Computed properties of Ba2CrNbSO5 (I4mm)

This crystal was built from Ba2CrNbO6 (Fm-3m) by replacing 16.7% of the O by S in an ordered pattern.

How was it computed?
r2SCAN: meta-GGA DFT (our DFT code), gave the structure
HSE06: hybrid DFT (our DFT code), relaxed for itself
PBEsol: plane-wave DFT (our DFT code), relaxed for itself

Computing times, on virtual CPUs of a shared AMD EPYC server
Method | k-points | One run
r2SCAN (our DFT code) | 7×7×7 | 2.7 min on 1 CPU
PBEsol (our DFT code) | 7×7×7 | 1.7 min on 1 CPU
LAK (VASP) | 7×7×7 | not given
HSE06 (our DFT code) | 7×7×7 | 54 s on 12 CPUs
PBEsol+DMFT (w2dynamics) | 8×8×8 | not given
One run is the wall time to compute the 10-atom cell from scratch, at fixed geometry with those k-points, plus any analysis of its bands, orbitals and charges, which differs between methods. DMFT's k-points and times are for primitive cells, which can have fewer atoms, and one run covers its bands and all the iterations of its loop.

The formation energy's elemental references include the S8 molecule. Bulk Ba2CrNbSO5 was computed with parallel spins. At its relaxed geometry under PBEsol, the lower of two antiparallel starts ends about 50 meV per magnetic atom lower, so the moment, gap and stability given are not the ground state's.

Where are the atoms?
{"space_group": "I4mm (No. 107)", "abc_angstrom": [5.755, 5.755, 8.918], "angles": [90, 90, 90], "sites": [["S", "2a", 0, 0, 0.7649], ["O", "2a", 0, 0, 0.2578], ["O", "8c", 0.2556, 0.2556, 0.0055], ["Cr", "2a", 0, 0, 0.0161], ["Nb", "2a", 0, 0, 0.4776], ["Ba", "4b", 0, 0.5, 0.2307]]}

What is known of its stability?
At 0 K, r2SCAN finds no imaginary vibration at the zone centre.

What does the calculation predict?
Property | r2SCAN | HSE06 | PBEsol
Band gap (eV) | 1.58 | 2.41 | 0.67
Formation energy (eV/atom) | −2.669 | −2.508 | −2.439
Spin moment per atom (μB) | 0.30 | 0.30 | 0.30
Volume per atom (Å³) | 14.77 | 14.70 | 14.33
Bulk modulus (GPa) | n/a | n/a | 123
Shear modulus (GPa) | n/a | n/a | 74
Debye temperature from elasticity (K) | n/a | n/a | 470

Dynamical mean-field theory (PBEsol+DMFT in w2dynamics; U = 5.7 eV and J = 0.7 eV on Cr d; U = 3.1 eV and J = 0.48 eV on Nb d; a static U of 8 eV on O p and 3 eV on S p) describes the paramagnet at 600 K. Such results depend on U and J, and a gap is typically 0.6 eV off. The paramagnet is an insulator, whose states are 44% Cr and Nb d just below the gap and 82% just above. It has a gap of about 1.7 eV and unscreened d moments of up to 3.0 μB.